Relaxed structures: Hf2Ni2Au

In Hf2Ni2Au, a fraction x of the Hf atoms was replaced by Zr. Every composition used one cell of 10 atoms with 4 of these sites, and the atoms and the lattice relaxed.

Hf2Ni2Au (P4/mbm), relaxed in r2SCAN (VASP):
{"group": "P4/mbm", "cell": {"a": 6.943, "c": 3.265}, "sites": [["Au", "2b", 0, 0, 0.5], ["Hf", "4g", 0.1721, 0.6721, 0], ["Ni", "4h", 0.1247, 0.3753, 0.5]]}

Hf2Ni2Au (P4/mbm), relaxed in PBEsol (VASP):
{"group": "P4/mbm", "cell": {"a": 6.891, "c": 3.261}, "sites": [["Au", "2b", 0, 0, 0.5], ["Hf", "4g", 0.1728, 0.6728, 0], ["Ni", "4h", 0.1245, 0.3755, 0.5]]}

Hf3ZrNi4Au2 (Amm2), relaxed in PBEsol (VASP):
{"group": "Amm2", "cell": {"a": 3.273, "b": 9.756, "c": 9.761}, "sites": [["Au", "4e", 0.5, 0.2494, 0.25], ["Hf", "2a", 0, 0, 0.3266], ["Hf", "4d", 0, 0.1727, 0.0005], ["Ni", "2b", 0.5, 0, 0.1245], ["Ni", "2b", 0.5, 0, 0.8765], ["Ni", "4e", 0.5, 0.1248, 0.499], ["Zr", "2a", 0, 0, 0.6735]]}

HfZrNi2Au (Cmmm), relaxed in PBEsol (VASP):
{"group": "Cmmm", "cell": {"a": 9.765, "b": 9.775, "c": 3.286}, "sites": [["Au", "4f", 0.25, 0.25, 0.5], ["Hf", "4g", 0.1727, 0, 0], ["Ni", "4h", 0.1251, 0.5, 0.5], ["Ni", "4j", 0, 0.1235, 0.5], ["Zr", "4i", 0, 0.326, 0]]}

HfZr3Ni4Au2 (Amm2), relaxed in PBEsol (VASP):
{"group": "Amm2", "cell": {"a": 3.297, "b": 9.787, "c": 9.783}, "sites": [["Au", "4e", 0.5, 0.2494, 0.75], ["Hf", "2a", 0, 0, 0.8266], ["Ni", "2b", 0.5, 0, 0.376], ["Ni", "2b", 0.5, 0, 0.6251], ["Ni", "4e", 0.5, 0.1237, 0.9989], ["Zr", "2a", 0, 0, 0.1735], ["Zr", "4d", 0, 0.174, 0.5004]]}

Zr2Ni2Au (P4/mbm), relaxed in PBEsol (VASP):
{"group": "P4/mbm", "cell": {"a": 6.931, "c": 3.308}, "sites": [["Au", "2b", 0, 0, 0.5], ["Ni", "4h", 0.124, 0.376, 0.5], ["Zr", "4g", 0.1741, 0.6741, 0]]}
